Relaxed structures: NaAcPb2S4

In NaAcPb2S4, a fraction x of the S atoms was replaced by Se. Every composition used one cell of 8 atoms with 4 of these sites, and the atoms and the lattice relaxed.

NaAcPb2S4 (I-4m2), relaxed in PBEsol (VASP):
{"group": "I-4m2", "cell": {"a": 5.934, "c": 11.781}, "sites": [["Ac", "2b", 0, 0, 0.5], ["Na", "2d", 0, 0.5, 0.75], ["Pb", "2a", 0, 0, 0], ["Pb", "2c", 0, 0.5, 0.25], ["S", "4e", 0, 0, 0.2518], ["S", "4f", 0, 0.5, 0.5012]]}

NaAcPb2S4 (I-4m2), relaxed in r2SCAN (VASP):
{"group": "I-4m2", "cell": {"a": 6.001, "c": 11.899}, "sites": [["Ac", "2b", 0, 0, 0.5], ["Na", "2d", 0, 0.5, 0.75], ["Pb", "2a", 0, 0, 0], ["Pb", "2c", 0, 0.5, 0.25], ["S", "4e", 0, 0, 0.2519], ["S", "4f", 0, 0.5, 0.5018]]}

NaAcPb2SeS3 (Imm2), relaxed in PBEsol (VASP):
{"group": "Imm2", "cell": {"a": 5.985, "b": 6.047, "c": 11.818}, "sites": [["Ac", "2a", 0, 0, 0.501], ["Na", "2b", 0, 0.5, 0.2447], ["Pb", "2a", 0, 0, 0.001], ["Pb", "2b", 0, 0.5, 0.7542], ["S", "2a", 0, 0, 0.2529], ["S", "2a", 0, 0, 0.7483], ["S", "2b", 0, 0.5, 0.0018], ["Se", "2b", 0, 0.5, 0.4961]]}

NaAcPb2SeS3 (Imm2), relaxed in r2SCAN (VASP):
{"group": "Imm2", "cell": {"a": 6.052, "b": 6.116, "c": 11.936}, "sites": [["Ac", "2a", 0, 0, 0.501], ["Na", "2b", 0, 0.5, 0.2453], ["Pb", "2a", 0, 0, 0.001], ["Pb", "2b", 0, 0.5, 0.7542], ["S", "2a", 0, 0, 0.2527], ["S", "2a", 0, 0, 0.7481], ["S", "2b", 0, 0.5, 0.0022], ["Se", "2b", 0, 0.5, 0.4956]]}

NaAcPb2Se2S2 (Imm2), relaxed in PBEsol (VASP):
{"group": "Imm2", "cell": {"a": 6.001, "b": 6.092, "c": 11.995}, "sites": [["Ac", "2a", 0, 0, 0.4943], ["Na", "2b", 0, 0.5, 0.2438], ["Pb", "2a", 0, 0, 0.0075], ["Pb", "2b", 0, 0.5, 0.7537], ["S", "2a", 0, 0, 0.2524], ["S", "2b", 0, 0.5, 0.0001], ["Se", "2a", 0, 0, 0.7501], ["Se", "2b", 0, 0.5, 0.4981]]}

NaAcPb2Se2S2 (Imm2), relaxed in r2SCAN (VASP):
{"group": "Imm2", "cell": {"a": 6.07, "b": 6.161, "c": 12.114}, "sites": [["Ac", "2a", 0, 0, 0.4946], ["Na", "2b", 0, 0.5, 0.2428], ["Pb", "2a", 0, 0, 0.008], ["Pb", "2b", 0, 0.5, 0.7538], ["S", "2a", 0, 0, 0.2525], ["S", "2b", 0, 0.5, 0.0007], ["Se", "2a", 0, 0, 0.7499], ["Se", "2b", 0, 0.5, 0.4977]]}

NaAcPb2Se3S (Imm2), relaxed in PBEsol (VASP):
{"group": "Imm2", "cell": {"a": 6.049, "b": 6.106, "c": 12.171}, "sites": [["Ac", "2a", 0, 0, 0.5006], ["Na", "2b", 0, 0.5, 0.2443], ["Pb", "2a", 0, 0, 0.0004], ["Pb", "2b", 0, 0.5, 0.7549], ["S", "2b", 0, 0.5, 0.9987], ["Se", "2a", 0, 0, 0.2506], ["Se", "2a", 0, 0, 0.7504], ["Se", "2b", 0, 0.5, 0.5001]]}

NaAcPb2Se3S (Imm2), relaxed in r2SCAN (VASP):
{"group": "Imm2", "cell": {"a": 6.117, "b": 6.176, "c": 12.295}, "sites": [["Ac", "2a", 0, 0, 0.5007], ["Na", "2b", 0, 0.5, 0.244], ["Pb", "2a", 0, 0, 0.0005], ["Pb", "2b", 0, 0.5, 0.755], ["S", "2b", 0, 0.5, 0.9992], ["Se", "2a", 0, 0, 0.2509], ["Se", "2a", 0, 0, 0.7502], ["Se", "2b", 0, 0.5, 0.4995]]}

NaAcPb2Se4 (I-4m2), relaxed in PBEsol (VASP):
{"group": "I-4m2", "cell": {"a": 6.148, "c": 12.217}, "sites": [["Ac", "2b", 0, 0, 0.5], ["Na", "2d", 0, 0.5, 0.75], ["Pb", "2a", 0, 0, 0], ["Pb", "2c", 0, 0.5, 0.25], ["Se", "4e", 0, 0, 0.2505], ["Se", "4f", 0, 0.5, 0.5008]]}

NaAcPb2Se4 (I-4m2), relaxed in r2SCAN (VASP):
{"group": "I-4m2", "cell": {"a": 6.218, "c": 12.339}, "sites": [["Ac", "2b", 0, 0, 0.5], ["Na", "2d", 0, 0.5, 0.75], ["Pb", "2a", 0, 0, 0], ["Pb", "2c", 0, 0.5, 0.25], ["Se", "4e", 0, 0, 0.2507], ["Se", "4f", 0, 0.5, 0.5013]]}
